Relaxed structures: FeCo5Zn2

Films of FeCo5Zn2 with (100) faces were cut to different thicknesses. Each has the bulk's composition, and bare surfaces. Indices refer to the conventional cell of the ordered crystal (I4/mmm). On the tetragonal axes of the simpler crystal in which Fe and Co aren't told apart, (100) is of the type {110}. The in-plane lattice was held at the bulk's, and all atoms relaxed.

The (100) surface of FeCo5Zn2 (I4/mmm), 3.9 Å film, spin-polarized, relaxed in PBEsol:
16
Lattice="11.4551 0 0 0 3.9335 0 0 0 14.9663" pbc="T T F"
Zn 2.869 1.967 6.243
Fe 5.728 1.967 6.25
Zn 8.586 1.967 6.243
Co 0 1.967 6.284
Co 1.275 0 6.736
Co 10.18 0 6.736
Co 4.435 0 6.756
Co 7.02 0 6.756
Co 1.293 1.967 8.21
Co 4.452 1.967 8.23
Co 7.003 1.967 8.23
Co 10.162 1.967 8.21
Fe 0 0 8.716
Zn 2.858 0 8.724
Co 5.728 0 8.683
Zn 8.597 0 8.724

The (100) surface of FeCo5Zn2 (I4/mmm), 5.9 Å film, spin-polarized, relaxed in PBEsol:
24
Lattice="11.4551 0 0 0 3.9335 0 0 0 16.9327" pbc="T T F"
Zn 2.853 1.967 6.31
Zn 8.602 1.967 6.31
Fe 5.728 1.967 6.536
Co 1.334 0 6.556
Co 4.353 0 6.596
Co 7.102 0 6.596
Co 10.121 0 6.556
Co 0 1.967 6.588
Fe 0 0 8.466
Zn 2.842 0 8.466
Co 5.728 0 8.466
Zn 8.613 0 8.466
Co 1.393 1.967 8.466
Co 4.35 1.967 8.466
Co 7.105 1.967 8.466
Co 10.062 1.967 8.466
Co 4.353 0 10.337
Co 7.102 0 10.337
Co 0 1.967 10.344
Co 1.334 0 10.377
Co 10.121 0 10.377
Fe 5.728 1.967 10.397
Zn 2.853 1.967 10.623
Zn 8.602 1.967 10.623

The (100) surface of FeCo5Zn2 (I4/mmm), 7.9 Å film, spin-polarized, relaxed in PBEsol:
32
Lattice="11.4551 0 0 0 3.9335 0 0 0 18.899" pbc="T T F"
Zn 2.82 1.967 6.308
Zn 8.635 1.967 6.308
Fe 5.728 1.967 6.453
Co 1.331 0 6.607
Co 4.322 0 6.61
Co 7.134 0 6.61
Co 10.124 0 6.607
Co 0 1.967 6.553
Co 5.728 0 8.423
Co 1.351 1.967 8.447
Co 4.367 1.967 8.382
Co 7.089 1.967 8.382
Co 10.104 1.967 8.447
Fe 0 0 8.525
Zn 2.84 0 8.525
Zn 8.615 0 8.525
Zn 2.887 1.967 10.374
Fe 5.728 1.967 10.374
Zn 8.568 1.967 10.374
Co 1.361 0 10.517
Co 4.377 0 10.452
Co 7.078 0 10.452
Co 10.094 0 10.517
Co 0 1.967 10.476
Co 5.728 0 12.346
Co 1.406 1.967 12.289
Co 4.396 1.967 12.292
Co 7.059 1.967 12.292
Co 10.049 1.967 12.289
Fe 0 0 12.446
Zn 2.908 0 12.591
Zn 8.547 0 12.591

The (100) surface of FeCo5Zn2 (I4/mmm), 9.8 Å film, spin-polarized, relaxed in PBEsol:
40
Lattice="11.4551 0 0 0 3.9335 0 0 0 20.8654" pbc="T T F"
Zn 2.845 1.967 6.32
Zn 8.61 1.967 6.32
Fe 5.728 1.967 6.48
Co 1.347 0 6.577
Co 4.338 0 6.601
Co 7.117 0 6.601
Co 10.108 0 6.577
Co 0 1.967 6.561
Co 5.728 0 8.425
Co 4.376 1.967 8.43
Co 7.079 1.967 8.43
Fe 0 0 8.459
Zn 2.858 0 8.51
Zn 8.597 0 8.51
Co 1.368 1.967 8.451
Co 10.088 1.967 8.451
Co 1.341 0 10.433
Co 4.399 0 10.433
Co 7.056 0 10.433
Co 10.114 0 10.433
Co 0 1.967 10.433
Zn 2.88 1.967 10.433
Fe 5.728 1.967 10.433
Zn 8.575 1.967 10.433
Fe 0 0 12.406
Zn 2.858 0 12.356
Co 5.728 0 12.441
Zn 8.597 0 12.356
Co 1.368 1.967 12.414
Co 4.376 1.967 12.435
Co 7.079 1.967 12.435
Co 10.088 1.967 12.414
Co 1.347 0 14.288
Co 4.338 0 14.265
Co 7.117 0 14.265
Co 10.108 0 14.288
Co 0 1.967 14.305
Fe 5.728 1.967 14.386
Zn 2.845 1.967 14.545
Zn 8.61 1.967 14.545
